Relaxed structures: MgLaLuO4

Hydrostatic pressure was applied to MgLaLuO4. The atoms and the lattice relaxed at each pressure.

MgLaLuO4 (I4mm), at 3 GPa, relaxed in r2SCAN (VASP):
{"group": "I4mm", "cell": {"a": 3.789, "c": 12.011}, "sites": [["La", "2a", 0, 0, 0.6418], ["Lu", "2a", 0, 0, 0.3693], ["Mg", "2a", 0, 0, 0.9946], ["O", "2a", 0, 0, 0.1861], ["O", "2a", 0, 0, 0.825], ["O", "4b", 0, 0.5, 0.4916]]}

MgLaLuO4 (I4mm), at 6 GPa, relaxed in r2SCAN (VASP):
{"group": "I4mm", "cell": {"a": 3.765, "c": 11.954}, "sites": [["La", "2a", 0, 0, 0.6416], ["Lu", "2a", 0, 0, 0.3691], ["Mg", "2a", 0, 0, 0.9953], ["O", "2a", 0, 0, 0.1855], ["O", "2a", 0, 0, 0.8253], ["O", "4b", 0, 0.5, 0.4917]]}

MgLaLuO4 (I4mm), at 9 GPa, relaxed in r2SCAN (VASP):
{"group": "I4mm", "cell": {"a": 3.744, "c": 11.901}, "sites": [["La", "2a", 0, 0, 0.6414], ["Lu", "2a", 0, 0, 0.3688], ["Mg", "2a", 0, 0, 0.9959], ["O", "2a", 0, 0, 0.1849], ["O", "2a", 0, 0, 0.8256], ["O", "4b", 0, 0.5, 0.4917]]}

MgLaLuO4 (I4mm), at 9 GPa, relaxed in PBEsol (VASP):
{"group": "I4mm", "cell": {"a": 3.735, "c": 11.805}, "sites": [["La", "2a", 0, 0, 0.6408], ["Lu", "2a", 0, 0, 0.3684], ["Mg", "2a", 0, 0, 0.9972], ["O", "2a", 0, 0, 0.1848], ["O", "2a", 0, 0, 0.8252], ["O", "4b", 0, 0.5, 0.4918]]}

MgLaLuO4 (I4mm), at 12 GPa, relaxed in r2SCAN (VASP):
{"group": "I4mm", "cell": {"a": 3.724, "c": 11.851}, "sites": [["La", "2a", 0, 0, 0.6412], ["Lu", "2a", 0, 0, 0.3687], ["Mg", "2a", 0, 0, 0.9963], ["O", "2a", 0, 0, 0.1845], ["O", "2a", 0, 0, 0.8258], ["O", "4b", 0, 0.5, 0.4917]]}

MgLaLuO4 (I4mm), at 12 GPa, relaxed in PBEsol (VASP):
{"group": "I4mm", "cell": {"a": 3.714, "c": 11.758}, "sites": [["La", "2a", 0, 0, 0.6406], ["Lu", "2a", 0, 0, 0.3682], ["Mg", "2a", 0, 0, 0.9977], ["O", "2a", 0, 0, 0.1844], ["O", "2a", 0, 0, 0.8255], ["O", "4b", 0, 0.5, 0.4918]]}
